Relaxed structures: InGaSeTe

In InGaSeTe, every In atom was replaced by Cu, Ag or Tl. Each began in the structure of InGaSeTe, and the atoms and the lattice relaxed within its symmetry.

InGaSeTe (Cm), relaxed in LDA (SIESTA):
{"group": "Cm", "cell": {"a": 11.432, "b": 4.094, "c": 4.655, "beta": 109.48}, "sites": [["Ga", "2a", 0.3849, 0.5, 0.0526], ["In", "2a", 0.1041, 0, 0.9837], ["Se", "2a", 0.3499, 0, 0.3401], ["Te", "2a", 0.1611, 0.5, 0.6236]]}

AgGaSeTe (Cm), relaxed in LDA (SIESTA):
{"group": "Cm", "cell": {"a": 11.769, "b": 3.899, "c": 4.006, "beta": 108.71}, "sites": [["Ag", "2a", 0.1187, 0, 0.1018], ["Ga", "2a", 0.3875, 0.5, 0.9393], ["Se", "2a", 0.3549, 0, 0.3368], ["Te", "2a", 0.1389, 0.5, 0.6221]]}

TlGaSeTe (Cm), relaxed in rev-vdW-DF2 (VASP):
{"group": "Cm", "cell": {"a": 11.967, "b": 4.108, "c": 4.909, "beta": 110.27}, "sites": [["Ga", "2a", 0.3726, 0.5, 0.0723], ["Se", "2a", 0.3638, 0, 0.3558], ["Te", "2a", 0.1759, 0.5, 0.6192], ["Tl", "2a", 0.0877, 0, 0.9527]]}

TlGaSeTe (Cm), relaxed in r2SCAN+D3(BJ) (GPAW) (doubtful: it relaxed to a cell whose proportions differ from the given one's by over 8%):
{"group": "Cm", "cell": {"a": 11.483, "b": 4.04, "c": 5.203, "beta": 109.25}, "sites": [["Ga", "2a", 0.3774, 0.5, 0.0678], ["Se", "2a", 0.3548, 0, 0.3245], ["Te", "2a", 0.1764, 0.5, 0.6489], ["Tl", "2a", 0.0914, 0, 0.9588]]}

TlGaSeTe (Cm), relaxed in LDA (SIESTA):
{"group": "Cm", "cell": {"a": 11.723, "b": 4.085, "c": 4.68, "beta": 110.47}, "sites": [["Ga", "2a", 0.3773, 0.5, 0.0702], ["Se", "2a", 0.3611, 0, 0.3618], ["Te", "2a", 0.1714, 0.5, 0.6093], ["Tl", "2a", 0.0901, 0, 0.9588]]}

AgGaSeTe (Cm), held on the lattice of InGaSeTe, relaxed in rev-vdW-DF2 (VASP):
{"group": "Cm", "cell": {"a": 11.496, "b": 4.131, "c": 4.946, "beta": 109.0}, "sites": [["Ag", "2a", 0.1175, 0, 0.0548], ["Ga", "2a", 0.382, 0.5, 0.0028], ["Se", "2a", 0.3594, 0, 0.2951], ["Te", "2a", 0.141, 0.5, 0.6472]]}

AgGaSeTe (Cm), held on the lattice of InGaSeTe, relaxed in LDA (SIESTA):
{"group": "Cm", "cell": {"a": 11.435, "b": 4.097, "c": 4.648, "beta": 109.47}, "sites": [["Ag", "2a", 0.1173, 0, 0.0806], ["Ga", "2a", 0.3859, 0.5, 0.9943], ["Se", "2a", 0.356, 0, 0.296], ["Te", "2a", 0.1409, 0.5, 0.6291]]}
